Relaxed structures: Mg3La2Zn3

One point defect at a time was put into Mg3La2Zn3: La-on-Mg antisite (next to 4 La, 4 Mg and 6 Zn); Zn vacancy (site 1 of 3). The perfect cell has 32 atoms. Its lattice was held, and the atoms relaxed.

Mg3La2Zn3 (R3m), relaxed in PBEsol:
{"group": "R3m", "cell": {"a": 5.011, "c": 24.535}, "sites": [["La", "3a", 0, 0, 0.0008], ["La", "3a", 0, 0, 0.4894], ["Mg", "3a", 0, 0, 0.2415], ["Mg", "3a", 0, 0, 0.6184], ["Mg", "3a", 0, 0, 0.7472], ["Zn", "3a", 0, 0, 0.122], ["Zn", "3a", 0, 0, 0.3646], ["Zn", "3a", 0, 0, 0.8741]]}

Mg3La2Zn3 (R3m), relaxed in r2SCAN+SOC:
{"group": "R3m", "cell": {"a": 5.066, "c": 24.809}, "sites": [["La", "3a", 0, 0, 0.0009], ["La", "3a", 0, 0, 0.4892], ["Mg", "3a", 0, 0, 0.2418], ["Mg", "3a", 0, 0, 0.6184], ["Mg", "3a", 0, 0, 0.7469], ["Zn", "3a", 0, 0, 0.1221], ["Zn", "3a", 0, 0, 0.3641], ["Zn", "3a", 0, 0, 0.8744]]}

A neutral La-on-Mg antisite (next to 4 La, 4 Mg and 6 Zn) in Mg3La2Zn3 (R3m), 32-atom cell, relaxed in r2SCAN:
{"group": "R3m", "cell": {"a": 10.133, "c": 24.812}, "sites": [["La", "3a", 0, 0, 0.0133], ["La", "3a", 0, 0, 0.4996], ["La", "3a", 0, 0, 0.8818], ["La", "9b", 0.002, 0.501, 0.011], ["La", "9b", 0.1667, 0.3334, 0.8306], ["Mg", "3a", 0, 0, 0.2592], ["Mg", "3a", 0, 0, 0.7479], ["Mg", "9b", 0.0037, 0.5018, 0.8808], ["Mg", "9b", 0.0162, 0.5081, 0.2602], ["Mg", "9b", 0.1676, 0.3351, 0.0864], ["Zn", "3a", 0, 0, 0.1376], ["Zn", "3a", 0, 0, 0.3785], ["Zn", "3a", 0, 0, 0.6265], ["Zn", "9b", 0.0007, 0.5003, 0.3773], ["Zn", "9b", 0.0046, 0.5023, 0.6245], ["Zn", "9b", 0.1668, 0.3336, 0.4705]]}

A neutral La-on-Mg antisite (next to 4 La, 4 Mg and 6 Zn) in Mg3La2Zn3 (R3m), 32-atom cell, relaxed in PBEsol:
{"group": "R3m", "cell": {"a": 10.022, "c": 24.535}, "sites": [["La", "3a", 0, 0, 0.0122], ["La", "3a", 0, 0, 0.5], ["La", "3a", 0, 0, 0.8813], ["La", "9b", 0.0017, 0.5008, 0.0107], ["La", "9b", 0.0017, 0.5009, 0.498], ["Mg", "3a", 0, 0, 0.2595], ["Mg", "3a", 0, 0, 0.7479], ["Mg", "9b", 0.0039, 0.5019, 0.8808], ["Mg", "9b", 0.0147, 0.5074, 0.2604], ["Mg", "9b", 0.1671, 0.3343, 0.0862], ["Zn", "3a", 0, 0, 0.1367], ["Zn", "3a", 0, 0, 0.3789], ["Zn", "3a", 0, 0, 0.6267], ["Zn", "9b", 0.0001, 0.5, 0.3777], ["Zn", "9b", 0.0045, 0.5023, 0.6249], ["Zn", "9b", 0.1667, 0.3334, 0.4698]]}

A neutral La-on-Mg antisite (next to 4 La, 4 Mg and 6 Zn) in Mg3La2Zn3 (R3m), 32-atom cell, relaxed in r2SCAN+SOC:
{"group": "R3m", "cell": {"a": 10.132, "c": 24.809}, "sites": [["La", "3a", 0, 0, 0.3819], ["La", "3a", 0, 0, 0.5133], ["La", "3a", 0, 0, 0.9996], ["La", "9b", 0.0021, 0.501, 0.511], ["La", "9b", 0.1667, 0.3335, 0.3306], ["Mg", "3a", 0, 0, 0.248], ["Mg", "3a", 0, 0, 0.7592], ["Mg", "9b", 0.0036, 0.5018, 0.3808], ["Mg", "9b", 0.0162, 0.5081, 0.7602], ["Mg", "9b", 0.1676, 0.3351, 0.5864], ["Zn", "3a", 0, 0, 0.1265], ["Zn", "3a", 0, 0, 0.6376], ["Zn", "3a", 0, 0, 0.8785], ["Zn", "9b", 0.0007, 0.5004, 0.8773], ["Zn", "9b", 0.0045, 0.5023, 0.1245], ["Zn", "9b", 0.1669, 0.3337, 0.9705]]}

A neutral Zn vacancy (site 1 of 3) in Mg3La2Zn3 (R3m), 32-atom cell, relaxed in r2SCAN:
{"group": "R3m", "cell": {"a": 10.133, "c": 24.812}, "sites": [["La", "3a", 0, 0, 0.51], ["La", "3a", 0, 0, 0.9954], ["La", "9b", 0.0072, 0.5036, 0.5113], ["La", "9b", 0.1674, 0.3349, 0.3331], ["Mg", "3a", 0, 0, 0.2527], ["Mg", "3a", 0, 0, 0.3811], ["Mg", "3a", 0, 0, 0.7571], ["Mg", "9b", 0.0092, 0.5046, 0.2539], ["Mg", "9b", 0.1671, 0.3342, 0.0914], ["Mg", "9b", 0.1685, 0.337, 0.7155], ["Zn", "3a", 0, 0, 0.1255], ["Zn", "3a", 0, 0, 0.6355], ["Zn", "9b", 0.0028, 0.5014, 0.8774], ["Zn", "9b", 0.167, 0.334, 0.4597], ["Zn", "9b", 0.1671, 0.3342, 0.9688]]}

A neutral Zn vacancy (site 1 of 3) in Mg3La2Zn3 (R3m), 32-atom cell, relaxed in PBEsol:
{"group": "R3m", "cell": {"a": 10.022, "c": 24.535}, "sites": [["La", "3a", 0, 0, 0.51], ["La", "3a", 0, 0, 0.9953], ["La", "9b", 0.0071, 0.5035, 0.5112], ["La", "9b", 0.1676, 0.3351, 0.3331], ["Mg", "3a", 0, 0, 0.2524], ["Mg", "3a", 0, 0, 0.381], ["Mg", "3a", 0, 0, 0.7581], ["Mg", "9b", 0.0079, 0.5039, 0.2534], ["Mg", "9b", 0.1671, 0.3342, 0.0917], ["Mg", "9b", 0.1685, 0.337, 0.7155], ["Zn", "3a", 0, 0, 0.1257], ["Zn", "3a", 0, 0, 0.6353], ["Zn", "9b", 0.0002, 0.5001, 0.1265], ["Zn", "9b", 0.0028, 0.5014, 0.8775], ["Zn", "9b", 0.1675, 0.335, 0.9686]]}

A neutral Zn vacancy (site 1 of 3) in Mg3La2Zn3 (R3m), 32-atom cell, relaxed in r2SCAN+SOC:
{"group": "R3m", "cell": {"a": 10.132, "c": 24.809}, "sites": [["La", "3a", 0, 0, 0.01], ["La", "3a", 0, 0, 0.4954], ["La", "9b", 0.0072, 0.5036, 0.0113], ["La", "9b", 0.1674, 0.3349, 0.8331], ["Mg", "3a", 0, 0, 0.2571], ["Mg", "3a", 0, 0, 0.7527], ["Mg", "3a", 0, 0, 0.8811], ["Mg", "9b", 0.0093, 0.5046, 0.7539], ["Mg", "9b", 0.1671, 0.3342, 0.5914], ["Mg", "9b", 0.1685, 0.337, 0.2156], ["Zn", "3a", 0, 0, 0.1355], ["Zn", "3a", 0, 0, 0.6254], ["Zn", "9b", 0.0029, 0.5014, 0.3774], ["Zn", "9b", 0.167, 0.334, 0.9596], ["Zn", "9b", 0.1671, 0.3342, 0.4688]]}
